Relaxed structures: Mg4NiCu

The amount of Li in Mg4NiCu was varied, by putting it in place of one Mg atom in cells of 24 and 12 atoms. In each cell the atoms and the lattice relaxed.

Mg4NiCu (P4/mcc), relaxed in HSE06:
{"group": "P4/mcc", "cell": {"a": 6.327, "c": 5.311}, "sites": [["Cu", "2c", 0.5, 0.5, 0.25], ["Mg", "8m", 0.1637, 0.3167, 0], ["Ni", "2a", 0, 0, 0.25]]}

Li substituting for Mg in Mg4NiCu (P4/mcc), 6.25% Li, relaxed in r2SCAN:
24
Lattice="6.296 0.015 5.2013 0.0149 6.3046 5.2013 -6.296 -0.015 5.2013" pbc="T T T"
Mg 1.991 1.058 2.541
Mg -1.022 2.011 2.599
Mg -2.031 1.032 5.201
Mg 4.26 1.057 5.201
Mg 1.055 2.026 5.201
Mg -1.03 4.259 5.201
Cu -3.137 3.155 6.499
Cu 3.158 3.158 6.515
Ni -0.004 6.291 6.459
Mg -1.022 2.011 7.804
Mg 1.039 4.293 7.793
Mg -2.009 5.278 7.811
Mg 1.991 1.058 7.861
Cu -3.138 3.143 9.089
Cu 3.159 3.17 9.105
Ni 0.021 6.299 9.119
Li 1.054 2.033 10.403
Mg -0.983 4.226 10.403
Mg -4.242 5.268 10.403
Mg 2.053 5.277 10.403
Ni 0.021 6.299 11.686
Mg 1.039 4.293 13.012
Mg -2.009 5.278 12.994
Ni -0.004 6.291 14.346

Li substituting for Mg in Mg4NiCu (P4/mcc), 6.25% Li, relaxed in PBEsol:
24
Lattice="6.289 0.0174 5.1745 0.0174 6.2977 5.1745 -6.289 -0.0174 5.1745" pbc="T T T"
Mg 1.991 1.066 2.523
Mg -1.022 2.014 2.584
Mg -2.029 1.029 5.174
Mg 4.263 1.057 5.174
Mg 1.055 2.019 5.174
Mg -1.025 4.256 5.174
Ni -0.003 6.281 6.439
Cu -3.13 3.151 6.463
Cu 3.156 3.157 6.476
Mg 1.991 1.066 7.826
Mg -1.022 2.014 7.765
Mg 1.044 4.282 7.756
Mg -2.011 5.268 7.772
Cu -3.133 3.139 9.048
Cu 3.159 3.168 9.061
Ni 0.022 6.293 9.062
Li 1.054 2.022 10.349
Mg -0.977 4.224 10.349
Mg -4.24 5.266 10.349
Mg 2.05 5.272 10.349
Ni 0.022 6.293 11.636
Mg 1.044 4.282 12.942
Mg -2.011 5.268 12.926
Ni -0.003 6.281 14.259

Li substituting for Mg in Mg4NiCu (P4/mcc), 6.25% Li, relaxed in r2SCAN+rVV10:
24
Lattice="6.279 0.0161 5.1865 0.0161 6.2858 5.1865 -6.279 -0.0161 5.1865" pbc="T T T"
Mg 1.988 1.055 2.534
Mg -1.017 2.009 2.591
Mg -2.029 1.027 5.186
Mg 4.246 1.053 5.186
Mg 1.051 2.023 5.186
Mg -1.025 4.244 5.186
Ni -0.003 6.274 6.441
Cu -3.129 3.145 6.48
Cu 3.15 3.149 6.496
Mg 1.988 1.055 7.839
Mg -1.017 2.009 7.782
Mg 1.036 4.277 7.771
Mg -2.006 5.263 7.789
Cu -3.129 3.133 9.063
Cu 3.15 3.161 9.079
Ni 0.021 6.28 9.093
Li 1.052 2.03 10.373
Mg -0.976 4.207 10.373
Mg -4.227 5.253 10.373
Mg 2.051 5.263 10.373
Ni 0.021 6.28 11.653
Mg 1.036 4.277 12.975
Mg -2.006 5.263 12.957
Ni -0.003 6.274 14.305

Li substituting for Mg in Mg4NiCu (P4/mcc), 6.25% Li, relaxed in HSE06:
24
Lattice="6.3102 0.0208 5.2943 0.0208 6.3101 5.2943 -6.3102 -0.0208 5.2943" pbc="T T T"
Mg 1.977 1.057 2.588
Mg -1.019 1.996 2.648
Mg -2.006 1.014 5.294
Mg 4.32 1.055 5.294
Mg 1.043 2.001 5.294
Mg -1.019 4.298 5.294
Cu -3.139 3.154 6.612
Cu 3.166 3.164 6.62
Ni -0.002 6.29 6.606
Mg -1.019 1.996 7.941
Mg 1.044 4.313 7.934
Mg 1.977 1.057 8.001
Mg -1.991 5.284 7.956
Cu -3.144 3.143 9.263
Cu 3.171 3.175 9.271
Ni 0.027 6.304 9.268
Li 1.043 1.998 10.589
Mg -0.965 4.257 10.589
Mg -4.288 5.293 10.589
Mg 2.037 5.3 10.589
Ni 0.027 6.304 11.909
Mg 1.044 4.313 13.243
Mg -1.991 5.284 13.221
Ni -0.002 6.29 14.571

Li substituting for Mg in Mg4NiCu (P4/mcc), 12.5% Li, relaxed in r2SCAN:
12
Lattice="0 0 5.2184 6.2732 0.0284 0 0.0285 6.2553 0" pbc="T T T"
Mg 4.229 1.061 0
Li 1.083 2.026 0
Mg 5.29 4.196 0
Mg 2.073 5.244 0
Ni 6.288 6.269 1.239
Cu 3.155 3.151 1.316
Mg 1.957 1.067 2.609
Mg 5.258 2.012 2.609
Mg 1.046 4.275 2.609
Mg 4.291 5.266 2.609
Cu 3.155 3.151 3.903
Ni 6.288 6.269 3.979

Li substituting for Mg in Mg4NiCu (P4/mcc), 12.5% Li, relaxed in PBEsol:
12
Lattice="0 0 5.1852 6.2683 0.0299 0 0.03 6.2486 0" pbc="T T T"
Mg 4.233 1.058 0
Li 1.081 2.01 0
Mg 5.296 4.196 0
Mg 2.065 5.248 0
Cu 3.155 3.15 1.299
Ni 6.283 6.261 1.253
Mg 1.957 1.079 2.593
Mg 5.251 2.021 2.593
Mg 1.053 4.258 2.593
Mg 4.277 5.257 2.593
Cu 3.155 3.15 3.886
Ni 6.283 6.261 3.933

Li substituting for Mg in Mg4NiCu (P4/mcc), 12.5% Li, relaxed in r2SCAN+rVV10:
12
Lattice="0 0 5.2008 6.2559 0.0296 0 0.0296 6.2383 0" pbc="T T T"
Mg 4.215 1.057 0
Li 1.08 2.021 0
Mg 5.282 4.181 0
Mg 2.07 5.233 0
Ni 6.272 6.254 1.238
Cu 3.146 3.143 1.311
Mg 1.954 1.065 2.6
Mg 5.245 2.012 2.6
Mg 1.042 4.258 2.6
Mg 4.276 5.254 2.6
Cu 3.146 3.143 3.89
Ni 6.272 6.254 3.963

Li substituting for Mg in Mg4NiCu (P4/mcc), 12.5% Li, relaxed in HSE06:
12
Lattice="0 0 5.3202 6.2763 0.024 0 0.0241 6.2582 0" pbc="T T T"
Mg 4.285 1.043 0
Li 1.054 1.987 0
Mg 5.309 4.235 0
Mg 2.032 5.281 0
Cu 3.153 3.15 1.323
Ni 6.284 6.259 1.313
Mg 1.949 1.066 2.66
Mg 5.257 2.002 2.66
Mg 1.048 4.281 2.66
Mg 4.293 5.263 2.66
Cu 3.153 3.15 3.997
Ni 6.284 6.259 4.007
